Sr2Ni4Mg3Zn3 (P2/m)

Sr2Ni4Mg3Zn3 was built from SrNi2Zn3 (P6/mmm) by replacing 50% of the Zn by Mg in an ordered pattern, then rearranging the Mg and Zn atoms into a pattern of space group P2/m.

r2SCAN: meta-GGA DFT (our DFT code), gave the structure
HSE06: hybrid DFT (our DFT code), at the r2SCAN geometry
PBEsol: plane-wave DFT (our DFT code), relaxed for itself

Computing times, on virtual CPUs of a shared AMD EPYC server
Method | k-points | One run
r2SCAN (our DFT code) | 7×7×4 | 2.8 min on 1 CPU
r2SCAN (GPAW) | 7×7×4 | not given
PBEsol (our DFT code) | 7×7×4 | 1.8 min on 1 CPU
LAK (VASP) | 7×7×4 | not given
OFR2 (VASP) | 7×7×4 | not given
HSE06 (our DFT code) | 7×7×4 | 2.2 min on 8 CPUs
HISS (our DFT code) | 7×7×4 | 2.3 min on 8 CPUs
One run is the wall time to compute the 12-atom cell from scratch, at fixed geometry with those k-points, plus any analysis of its bands, orbitals and charges, which differs between methods.

The properties listed below are for a state with no moment on Ni. HSE06 tends to make a metal's bands too wide and its moments too large, so a GGA is often nearer to measurement. The density of states is a broadened average over interpolated bands, and can be 20% or more from the value at the Fermi level itself. The k-mesh alone can make changes of about 3% in the density of states, so its trend here is hardly resolved.

Property | Method and value
Formation energy (eV/atom) | r2SCAN gives −0.117, PBEsol gives −0.135
Volume per atom (Å³) | r2SCAN gives 18.28, PBEsol gives 17.89
Bulk modulus (GPa) | PBEsol gives 68
Density of states within 0.4 eV of E_F (states/eV per atom) | r2SCAN gives 0.50, HSE06 gives 0.39, PBEsol gives 0.53
Shear modulus (GPa) | PBEsol gives 35
Debye temperature from elasticity (K) | PBEsol gives 328

It has no band gap in r2SCAN. It has none in HSE06 or HISS either. Local-orbital PBEsol in the program CP2K has no result, as it failed a test of convergence.

At 0 K, PBEsol finds a vibration that is very soft or unstable.

The crystal is monoclinic (P2/m). Its primitive cell in extended XYZ format, in Å:
12
Lattice="5.5824 -0.092 0 -2.8015 5.0073 0 0 0 7.9203" pbc="T T T"
Ni -0.086 3.113 7.823
Ni -0.086 3.113 3.96
Ni 2.883 1.812 7.823
Ni 2.883 1.812 3.96
Mg 2.8 -0.041 1.931
Mg 2.8 -0.041 5.891
Mg 1.399 2.463 1.931
Zn 1.399 2.463 5.891
Zn -1.392 2.509 1.931
Zn -1.392 2.509 5.891
Sr 0.008 0.005 7.826
Sr 0.008 0.005 3.957